Relaxed structures: IrSn

In IrSn, every Ir atom was replaced by Co, Pd or Au. Each began in the structure of IrSn, and the atoms and the lattice relaxed within its symmetry.

IrSn (P21/c), relaxed in PBEsol:
{"group": "P2_1/c", "cell": {"a": 5.081, "b": 5.068, "c": 6.124, "beta": 118.19}, "sites": [["Ir", "4e", 0.1989, 0.6513, 0.8949], ["Sn", "4e", 0.2945, 0.1559, 0.0791]]}

CoSn (P21/c), relaxed in PBEsol:
{"group": "P2_1/c", "cell": {"a": 4.912, "b": 4.909, "c": 5.886, "beta": 121.31}, "sites": [["Co", "4e", 0.2015, 0.6493, 0.8988], ["Sn", "4e", 0.2955, 0.1618, 0.0848]]}

CoSn (P21/c), relaxed in r2SCAN:
{"group": "P2_1/c", "cell": {"a": 4.928, "b": 4.923, "c": 5.919, "beta": 121.3}, "sites": [["Co", "4e", 0.2025, 0.649, 0.898], ["Sn", "4e", 0.2949, 0.1615, 0.0841]]}

PdSn (P21/m), unstable to distortion according to a learned potential, relaxed in PBEsol:
{"group": "P2_1/m", "cell": {"a": 3.391, "b": 4.25, "c": 5.426, "beta": 108.13}, "sites": [["Pd", "2e", 0.4119, 0.75, 0.824], ["Sn", "2e", 0.1441, 0.75, 0.2886]]}

PdSn (P21/m), unstable to distortion according to a learned potential, relaxed in r2SCAN:
{"group": "P2_1/m", "cell": {"a": 3.44, "b": 4.251, "c": 5.474, "beta": 108.26}, "sites": [["Pd", "2e", 0.4107, 0.75, 0.8218], ["Sn", "2e", 0.144, 0.75, 0.2882]]}

AuSn (Immm), unstable to distortion according to a learned potential, relaxed in PBEsol:
{"group": "Immm", "cell": {"a": 3.803, "b": 4.182, "c": 5.653}, "sites": [["Au", "2c", 0, 0, 0.5], ["Sn", "2a", 0, 0, 0]]}

CoSn (P21/c), held on the lattice of IrSn, relaxed in PBEsol:
{"group": "P2_1/c", "cell": {"a": 5.082, "b": 5.068, "c": 6.124, "beta": 118.2}, "sites": [["Co", "4e", 0.2048, 0.6453, 0.8857], ["Sn", "4e", 0.2836, 0.1657, 0.072]]}

CoSn (P21/c), held on the lattice of IrSn, relaxed in r2SCAN:
{"group": "P2_1/c", "cell": {"a": 5.092, "b": 5.041, "c": 6.22, "beta": 117.02}, "sites": [["Co", "4e", 0.2033, 0.6427, 0.8765], ["Sn", "4e", 0.2788, 0.1659, 0.0631]]}
